Relaxed structures: C16H16N2S4

In C16H16N2S4, every S atom was replaced by Se or Te. Each began in the structure of C16H16N2S4, and the atoms and the lattice relaxed within its symmetry.

C16H16N2Se4 (P-1), relaxed in r2SCAN+D3(BJ):
{"group": "P-1", "cell": {"a": 6.091, "b": 7.929, "c": 9.319, "alpha": 71.5, "beta": 86.95, "gamma": 80.79}, "sites": [["C", "2i", 0.0153, 0.0079, 0.0782], ["C", "2i", 0.1954, 0.39, 0.1993], ["C", "2i", 0.2237, 0.8866, 0.1536], ["C", "2i", 0.237, 0.3629, 0.35], ["C", "2i", 0.3639, 0.3332, 0.1111], ["C", "2i", 0.3982, 0.7785, 0.6884], ["C", "2i", 0.4463, 0.2771, 0.4107], ["C", "2i", 0.4984, 0.2499, 0.5694], ["H", "2i", 0.0244, 0.1477, 0.0684], ["H", "2i", 0.034, 0.4549, 0.1506], ["H", "2i", 0.1107, 0.4083, 0.4212], ["H", "2i", 0.1324, 0.0256, 0.8536], ["H", "2i", 0.2334, 0.8482, 0.6485], ["H", "2i", 0.2371, 0.7507, 0.1466], ["H", "2i", 0.3399, 0.3543, 0.9916], ["H", "2i", 0.3761, 0.9394, 0.1077], ["N", "2i", 0.4358, 0.7506, 0.8338], ["Se", "2i", 0.2137, 0.8671, 0.3677], ["Se", "2i", 0.3014, 0.3279, 0.6935]]}

C16H16N2Se4 (P-1), relaxed in rVV10:
{"group": "P-1", "cell": {"a": 6.148, "b": 7.836, "c": 9.35, "alpha": 71.81, "beta": 86.78, "gamma": 80.56}, "sites": [["C", "2i", 0.0156, 0.009, 0.0781], ["C", "2i", 0.194, 0.3914, 0.1984], ["C", "2i", 0.2243, 0.887, 0.1531], ["C", "2i", 0.2353, 0.3639, 0.3493], ["C", "2i", 0.3625, 0.3346, 0.109], ["C", "2i", 0.3997, 0.7784, 0.6905], ["C", "2i", 0.4447, 0.2779, 0.4095], ["C", "2i", 0.4969, 0.2504, 0.5679], ["H", "2i", 0.0232, 0.1517, 0.0678], ["H", "2i", 0.0324, 0.4566, 0.1502], ["H", "2i", 0.1082, 0.4094, 0.421], ["H", "2i", 0.1316, 0.0248, 0.8531], ["H", "2i", 0.2351, 0.8492, 0.6509], ["H", "2i", 0.2406, 0.7488, 0.1449], ["H", "2i", 0.3385, 0.3562, 0.9893], ["H", "2i", 0.3757, 0.9423, 0.1087], ["N", "2i", 0.4369, 0.7503, 0.8364], ["Se", "2i", 0.211, 0.8647, 0.3704], ["Se", "2i", 0.2976, 0.3274, 0.6949]]}

C16H16N2Te4 (P-1), relaxed in r2SCAN+D3(BJ):
{"group": "P-1", "cell": {"a": 6.543, "b": 7.995, "c": 9.654, "alpha": 70.44, "beta": 85.53, "gamma": 79.62}, "sites": [["C", "2i", 0.0236, 0.0191, 0.0689], ["C", "2i", 0.2153, 0.8927, 0.1452], ["C", "2i", 0.2256, 0.3948, 0.206], ["C", "2i", 0.2619, 0.3713, 0.351], ["C", "2i", 0.3781, 0.3207, 0.1252], ["C", "2i", 0.4134, 0.8073, 0.6757], ["C", "2i", 0.4497, 0.2698, 0.415], ["C", "2i", 0.499, 0.7543, 0.4342], ["H", "2i", 0.049, 0.1585, 0.0393], ["H", "2i", 0.0813, 0.4724, 0.1549], ["H", "2i", 0.1148, 0.9901, 0.8597], ["H", "2i", 0.1482, 0.4324, 0.415], ["H", "2i", 0.2324, 0.76, 0.1333], ["H", "2i", 0.271, 0.897, 0.6307], ["H", "2i", 0.3591, 0.342, 0.0094], ["H", "2i", 0.3595, 0.9452, 0.1067], ["N", "2i", 0.4447, 0.7813, 0.8158], ["Te", "2i", 0.1904, 0.8517, 0.3767], ["Te", "2i", 0.2893, 0.3191, 0.7076]]}

C16H16N2Te4 (P-1), relaxed in rVV10:
{"group": "P-1", "cell": {"a": 6.527, "b": 7.933, "c": 9.671, "alpha": 71.17, "beta": 85.67, "gamma": 79.96}, "sites": [["C", "2i", 0.0241, 0.0196, 0.0694], ["C", "2i", 0.2161, 0.8926, 0.1455], ["C", "2i", 0.2223, 0.394, 0.2024], ["C", "2i", 0.2584, 0.37, 0.348], ["C", "2i", 0.3776, 0.3234, 0.1195], ["C", "2i", 0.4108, 0.8024, 0.682], ["C", "2i", 0.4492, 0.2718, 0.4108], ["C", "2i", 0.4998, 0.7527, 0.4381], ["H", "2i", 0.0502, 0.1606, 0.0409], ["H", "2i", 0.0755, 0.4691, 0.1525], ["H", "2i", 0.1162, 0.9891, 0.8595], ["H", "2i", 0.1417, 0.4287, 0.4133], ["H", "2i", 0.2346, 0.7589, 0.1315], ["H", "2i", 0.2652, 0.8894, 0.6383], ["H", "2i", 0.3585, 0.3451, 0.0033], ["H", "2i", 0.3621, 0.9463, 0.1102], ["N", "2i", 0.4417, 0.7763, 0.8228], ["Te", "2i", 0.1859, 0.8478, 0.3803], ["Te", "2i", 0.2854, 0.3225, 0.7056]]}

C16H16N2Se4 (P-1), held on the lattice of C16H16N2S4, relaxed in r2SCAN+D3(BJ):
{"group": "P-1", "cell": {"a": 5.845, "b": 8.06, "c": 9.13, "alpha": 70.72, "beta": 86.5, "gamma": 81.03}, "sites": [["C", "2i", 0.0145, 0.0081, 0.0794], ["C", "2i", 0.1769, 0.3842, 0.1832], ["C", "2i", 0.2193, 0.3553, 0.3374], ["C", "2i", 0.2267, 0.886, 0.1587], ["C", "2i", 0.3566, 0.3385, 0.0907], ["C", "2i", 0.3916, 0.7607, 0.7075], ["C", "2i", 0.4408, 0.281, 0.3964], ["C", "2i", 0.4923, 0.2513, 0.5587], ["H", "2i", 0.0059, 0.4393, 0.1356], ["H", "2i", 0.0274, 0.1456, 0.0671], ["H", "2i", 0.0846, 0.3896, 0.4135], ["H", "2i", 0.1411, 0.0235, 0.8511], ["H", "2i", 0.2152, 0.8169, 0.6693], ["H", "2i", 0.231, 0.7498, 0.1604], ["H", "2i", 0.3318, 0.3581, 0.9691], ["H", "2i", 0.3883, 0.9312, 0.107], ["N", "2i", 0.4305, 0.7327, 0.856], ["Se", "2i", 0.2203, 0.8821, 0.3726], ["Se", "2i", 0.2926, 0.3388, 0.6812]]}

C16H16N2Se4 (P-1), held on the lattice of C16H16N2S4, relaxed in rVV10:
{"group": "P-1", "cell": {"a": 5.858, "b": 8.031, "c": 9.155, "alpha": 70.67, "beta": 86.12, "gamma": 81.13}, "sites": [["C", "2i", 0.0126, 0.008, 0.0799], ["C", "2i", 0.1764, 0.3899, 0.18], ["C", "2i", 0.2209, 0.3616, 0.334], ["C", "2i", 0.2262, 0.888, 0.1597], ["C", "2i", 0.3529, 0.3386, 0.0867], ["C", "2i", 0.394, 0.7663, 0.7117], ["C", "2i", 0.4418, 0.2819, 0.3927], ["C", "2i", 0.495, 0.2521, 0.5546], ["H", "2i", 0.0058, 0.4496, 0.1329], ["H", "2i", 0.0213, 0.1476, 0.0683], ["H", "2i", 0.0882, 0.4011, 0.4099], ["H", "2i", 0.1443, 0.0267, 0.8507], ["H", "2i", 0.2189, 0.8287, 0.6736], ["H", "2i", 0.2372, 0.7508, 0.1586], ["H", "2i", 0.3268, 0.3583, 0.9648], ["H", "2i", 0.388, 0.9385, 0.1106], ["N", "2i", 0.4348, 0.7387, 0.8604], ["Se", "2i", 0.2107, 0.8778, 0.3785], ["Se", "2i", 0.2918, 0.337, 0.6809]]}
